Relaxed structures: WPd3

A uniaxial stress strained WPd3 along [110]. Positive strain is tensile. The atoms and the rest of the lattice relaxed, so that the only stress is the imposed one.

WPd3 (I4/mmm), relaxed in TM (VASP):
{"group": "I4/mmm", "cell": {"a": 3.845, "c": 7.939}, "sites": [["Pd", "2b", 0, 0, 0.5], ["Pd", "4d", 0, 0.5, 0.25], ["W", "2a", 0, 0, 0]]}

WPd3 (I4/mmm), relaxed in HISS (our DFT code):
{"group": "I4/mmm", "cell": {"a": 3.818, "c": 7.974}, "sites": [["Pd", "2b", 0, 0, 0.5], ["Pd", "4d", 0, 0.5, 0.25], ["W", "2a", 0, 0, 0]]}

WPd3 (I4/mmm), -1% uniaxial strain along [110], relaxed in r2SCAN (our DFT code):
{"group": "Fmmm", "cell": {"a": 5.387, "b": 5.448, "c": 8.02}, "sites": [["Pd", "4b", 0, 0, 0.5], ["Pd", "8f", 0.25, 0.25, 0.25], ["W", "4a", 0, 0, 0]]}

WPd3 (I4/mmm), -1% uniaxial strain along [110], relaxed in PBEsol (our DFT code):
{"group": "Fmmm", "cell": {"a": 5.364, "b": 5.425, "c": 7.956}, "sites": [["Pd", "4b", 0, 0, 0.5], ["Pd", "8f", 0.25, 0.25, 0.25], ["W", "4a", 0, 0, 0]]}

WPd3 (I4/mmm), -1% uniaxial strain along [110], relaxed in TM (VASP):
{"group": "Fmmm", "cell": {"a": 5.384, "b": 5.444, "c": 7.98}, "sites": [["Pd", "4b", 0, 0, 0.5], ["Pd", "8f", 0.25, 0.25, 0.25], ["W", "4a", 0, 0, 0]]}

WPd3 (I4/mmm), -1% uniaxial strain along [110], relaxed in HISS (our DFT code):
{"group": "Fmmm", "cell": {"a": 5.345, "b": 5.411, "c": 8.007}, "sites": [["Pd", "4b", 0, 0, 0.5], ["Pd", "8f", 0.25, 0.25, 0.25], ["W", "4a", 0, 0, 0]]}

WPd3 (I4/mmm), -1% uniaxial strain along [110], relaxed in HSE06 (our DFT code):
{"group": "Fmmm", "cell": {"a": 5.366, "b": 5.432, "c": 8.002}, "sites": [["Pd", "4b", 0, 0, 0.5], ["Pd", "8f", 0.25, 0.25, 0.25], ["W", "4a", 0, 0, 0]]}

WPd3 (I4/mmm), +1% uniaxial strain along [110], relaxed in r2SCAN (our DFT code):
{"group": "Fmmm", "cell": {"a": 5.435, "b": 5.496, "c": 7.94}, "sites": [["Pd", "4b", 0, 0, 0.5], ["Pd", "8f", 0.25, 0.25, 0.25], ["W", "4a", 0, 0, 0]]}

WPd3 (I4/mmm), +1% uniaxial strain along [110], relaxed in PBEsol (our DFT code):
{"group": "Fmmm", "cell": {"a": 5.413, "b": 5.473, "c": 7.876}, "sites": [["Pd", "4b", 0, 0, 0.5], ["Pd", "8f", 0.25, 0.25, 0.25], ["W", "4a", 0, 0, 0]]}

WPd3 (I4/mmm), +1% uniaxial strain along [110], relaxed in TM (VASP):
{"group": "Fmmm", "cell": {"a": 5.434, "b": 5.493, "c": 7.898}, "sites": [["Pd", "4b", 0, 0, 0.5], ["Pd", "8f", 0.25, 0.25, 0.25], ["W", "4a", 0, 0, 0]]}

WPd3 (I4/mmm), +1% uniaxial strain along [110], relaxed in HISS (our DFT code):
{"group": "Fmmm", "cell": {"a": 5.388, "b": 5.453, "c": 7.94}, "sites": [["Pd", "4b", 0, 0, 0.5], ["Pd", "8f", 0.25, 0.25, 0.25], ["W", "4a", 0, 0, 0]]}

WPd3 (I4/mmm), +1% uniaxial strain along [110], relaxed in HSE06 (our DFT code):
{"group": "Fmmm", "cell": {"a": 5.409, "b": 5.475, "c": 7.936}, "sites": [["Pd", "4b", 0, 0, 0.5], ["Pd", "8f", 0.25, 0.25, 0.25], ["W", "4a", 0, 0, 0]]}

WPd3 (I4/mmm), +2% uniaxial strain along [110], relaxed in r2SCAN (our DFT code):
{"group": "Fmmm", "cell": {"a": 5.429, "b": 5.55, "c": 7.899}, "sites": [["Pd", "4b", 0, 0, 0.5], ["Pd", "8f", 0.25, 0.25, 0.25], ["W", "4a", 0, 0, 0]]}

WPd3 (I4/mmm), +2% uniaxial strain along [110], relaxed in PBEsol (our DFT code):
{"group": "Fmmm", "cell": {"a": 5.408, "b": 5.527, "c": 7.835}, "sites": [["Pd", "4b", 0, 0, 0.5], ["Pd", "8f", 0.25, 0.25, 0.25], ["W", "4a", 0, 0, 0]]}

WPd3 (I4/mmm), +2% uniaxial strain along [110], relaxed in TM (VASP):
{"group": "Fmmm", "cell": {"a": 5.429, "b": 5.547, "c": 7.856}, "sites": [["Pd", "4b", 0, 0, 0.5], ["Pd", "8f", 0.25, 0.25, 0.25], ["W", "4a", 0, 0, 0]]}

WPd3 (I4/mmm), +2% uniaxial strain along [110], relaxed in HISS (our DFT code):
{"group": "Fmmm", "cell": {"a": 5.379, "b": 5.507, "c": 7.903}, "sites": [["Pd", "4b", 0, 0, 0.5], ["Pd", "8f", 0.25, 0.25, 0.25], ["W", "4a", 0, 0, 0]]}

WPd3 (I4/mmm), +2% uniaxial strain along [110], relaxed in HSE06 (our DFT code):
{"group": "Fmmm", "cell": {"a": 5.4, "b": 5.529, "c": 7.899}, "sites": [["Pd", "4b", 0, 0, 0.5], ["Pd", "8f", 0.25, 0.25, 0.25], ["W", "4a", 0, 0, 0]]}

WPd3 (I4/mmm), +2% uniaxial strain along [110], other dimensions held, relaxed in r2SCAN (our DFT code):
{"group": "Fmmm", "cell": {"a": 5.441, "b": 5.55, "c": 7.98}, "sites": [["Pd", "4b", 0, 0, 0.5], ["Pd", "8f", 0.25, 0.25, 0.25], ["W", "4a", 0, 0, 0]]}

WPd3 (I4/mmm), +2% uniaxial strain along [110], other dimensions held, relaxed in PBEsol (our DFT code):
{"group": "Fmmm", "cell": {"a": 5.418, "b": 5.527, "c": 7.917}, "sites": [["Pd", "4b", 0, 0, 0.5], ["Pd", "8f", 0.25, 0.25, 0.25], ["W", "4a", 0, 0, 0]]}

WPd3 (I4/mmm), +2% uniaxial strain along [110], other dimensions held, relaxed in TM (VASP):
{"group": "Fmmm", "cell": {"a": 5.438, "b": 5.547, "c": 7.939}, "sites": [["Pd", "4b", 0, 0, 0.5], ["Pd", "8f", 0.25, 0.25, 0.25], ["W", "4a", 0, 0, 0]]}

WPd3 (I4/mmm), +2% uniaxial strain along [110], other dimensions held, relaxed in HISS (our DFT code):
{"group": "Fmmm", "cell": {"a": 5.399, "b": 5.507, "c": 7.974}, "sites": [["Pd", "4b", 0, 0, 0.5], ["Pd", "8f", 0.25, 0.25, 0.25], ["W", "4a", 0, 0, 0]]}

WPd3 (I4/mmm), +2% uniaxial strain along [110], other dimensions held, relaxed in HSE06 (our DFT code):
{"group": "Fmmm", "cell": {"a": 5.42, "b": 5.529, "c": 7.97}, "sites": [["Pd", "4b", 0, 0, 0.5], ["Pd", "8f", 0.25, 0.25, 0.25], ["W", "4a", 0, 0, 0]]}
